Monoclinic BiAsN2F2 from first principles

The starting structure is that of BiAsO4 (I4_1/a), with O replaced by equal parts of N and F in one ordered arrangement.

The geometry is from PBE+D3(BJ) (GPAW, 850 eV cutoff) under symmetry constraints. Single-point runs followed with the hybrid PBE0@PBE (GPAW). Values from the machine-learned potential PET-MAD-S 1.6+D3(BJ) follow a separate relaxation.

Computing times, on virtual CPUs of a shared server
Method | k-points | One run
PBE+D3(BJ) (GPAW) | 5×5×6 | 3.7 min on 8 CPUs
PBE0@PBE (GPAW) | 3×3×3 | 4.7 min on 4 CPUs
PET-MAD-S 1.6+D3(BJ) | n/a | under 1 s on 1 CPU
One run is the wall time to compute the 12-atom cell from scratch, at fixed geometry with those k-points, plus any analysis of its bands, orbitals and charges, which differs between methods.

The PBE0@PBE k-mesh misses a band edge, which was reached by a step of 0.27 eV along the PBE+D3(BJ) bands. Spin-orbit coupling is left out of the properties listed below, though the crystal holds Bi. In PBE+D3(BJ), the conduction edge lies off the points of symmetry and was only roughly located, which at times puts the electron mass 10% or more off. In PBE+D3(BJ), the valence edge lies off the points of symmetry and was only roughly located, which at times puts the hole mass 10% or more off. A review of the runs doubts the band gap, as the k-points may have missed a band edge, or a crossing of bands.

The crystal is monoclinic, C2/c (No. 15), with a = 7.372 Å, b = 12.065 Å, c = 5.239 Å, β = 127.7°. Its sites are N 8f (0.156, 0.2204, 0.141); F 8f (0.198, 0.0563, 0.537); As 4e (0, 0.1592, 1/4); Bi 4e (0, 0.6558, 1/4). Bi has 4 N at 2.21 to 2.37 Å; As has 2 F at 1.80 and 2 N at 1.73 Å.

Property | Method and value
Band gap (eV) | PBE+D3(BJ) gives 2.17, PBE0@PBE gives 3.85
Formation energy (eV/atom) | PBE+D3(BJ) gives −0.568, PET-MAD-S 1.6+D3(BJ) gives −0.732
Volume per atom (Å³) | PBE+D3(BJ) gives 15.37, PET-MAD-S 1.6+D3(BJ) gives 15.17
Bulk modulus (GPa) | PET-MAD-S 1.6+D3(BJ) gives 43
Harmonic-mean electron mass (m_e) | PBE+D3(BJ) gives 0.796
Harmonic-mean hole mass (m_e) | PBE+D3(BJ) gives 0.70

In PBE+D3(BJ) the gap is indirect.

At 0 K, PET-MAD-S 1.6+D3(BJ) finds no imaginary vibration in a supercell of 24 atoms.